Relaxed structures: W2MoS6

In W2MoS6, every Mo atom was replaced by Ti, Nb or Re. Each began in the structure of W2MoS6, and the atoms and the lattice relaxed within its symmetry.

W2MoS6 (P-6m2), unstable to distortion according to a learned potential, relaxed in r2SCAN+D3(BJ):
{"group": "P-6m2", "cell": {"a": 3.167, "c": 19.141}, "sites": [["Mo", "1a", 0, 0, 0], ["S", "2g", 0, 0, 0.2418], ["S", "2g", 0, 0, 0.4049], ["S", "2i", "2/3", "1/3", 0.0812], ["W", "2i", "2/3", "1/3", 0.3234]]}

W2MoS6 (P-6m2), unstable to distortion according to a learned potential, relaxed in rVV10:
{"group": "P-6m2", "cell": {"a": 3.213, "c": 19.196}, "sites": [["Mo", "1a", 0, 0, 0], ["S", "2g", 0, 0, 0.2418], ["S", "2g", 0, 0, 0.407], ["S", "2i", "2/3", "1/3", 0.0822], ["W", "2i", "2/3", "1/3", 0.3244]]}

W2TiS6 (P-6m2), unstable to distortion according to a learned potential, relaxed in rVV10:
{"group": "P-6m2", "cell": {"a": 3.258, "c": 19.003}, "sites": [["S", "2g", 0, 0, 0.2415], ["S", "2g", 0, 0, 0.4066], ["S", "2i", "2/3", "1/3", 0.081], ["Ti", "1a", 0, 0, 0], ["W", "2i", "2/3", "1/3", 0.324]]}

W2NbS6 (P-6m2), unstable to distortion according to a learned potential, relaxed in r2SCAN+D3(BJ):
{"group": "P-6m2", "cell": {"a": 3.22, "c": 19.006}, "sites": [["Nb", "1a", 0, 0, 0], ["S", "2g", 0, 0, 0.2424], ["S", "2g", 0, 0, 0.4047], ["S", "2i", "2/3", "1/3", 0.0836], ["W", "2i", "2/3", "1/3", 0.3235]]}

W2NbS6 (P-6m2), unstable to distortion according to a learned potential, relaxed in rVV10:
{"group": "P-6m2", "cell": {"a": 3.264, "c": 19.072}, "sites": [["Nb", "1a", 0, 0, 0], ["S", "2g", 0, 0, 0.2427], ["S", "2g", 0, 0, 0.4069], ["S", "2i", "2/3", "1/3", 0.0845], ["W", "2i", "2/3", "1/3", 0.3248]]}

W2ReS6 (P-6m2), unstable to distortion according to a learned potential, relaxed in r2SCAN+D3(BJ):
{"group": "P-6m2", "cell": {"a": 3.182, "c": 18.957}, "sites": [["Re", "1a", 0, 0, 0], ["S", "2g", 0, 0, 0.2399], ["S", "2g", 0, 0, 0.4041], ["S", "2i", "2/3", "1/3", 0.0797], ["W", "2i", "2/3", "1/3", 0.322]]}

W2ReS6 (P-6m2), unstable to distortion according to a learned potential, relaxed in rVV10:
{"group": "P-6m2", "cell": {"a": 3.225, "c": 19.035}, "sites": [["Re", "1a", 0, 0, 0], ["S", "2g", 0, 0, 0.24], ["S", "2g", 0, 0, 0.4063], ["S", "2i", "2/3", "1/3", 0.0812], ["W", "2i", "2/3", "1/3", 0.3232]]}
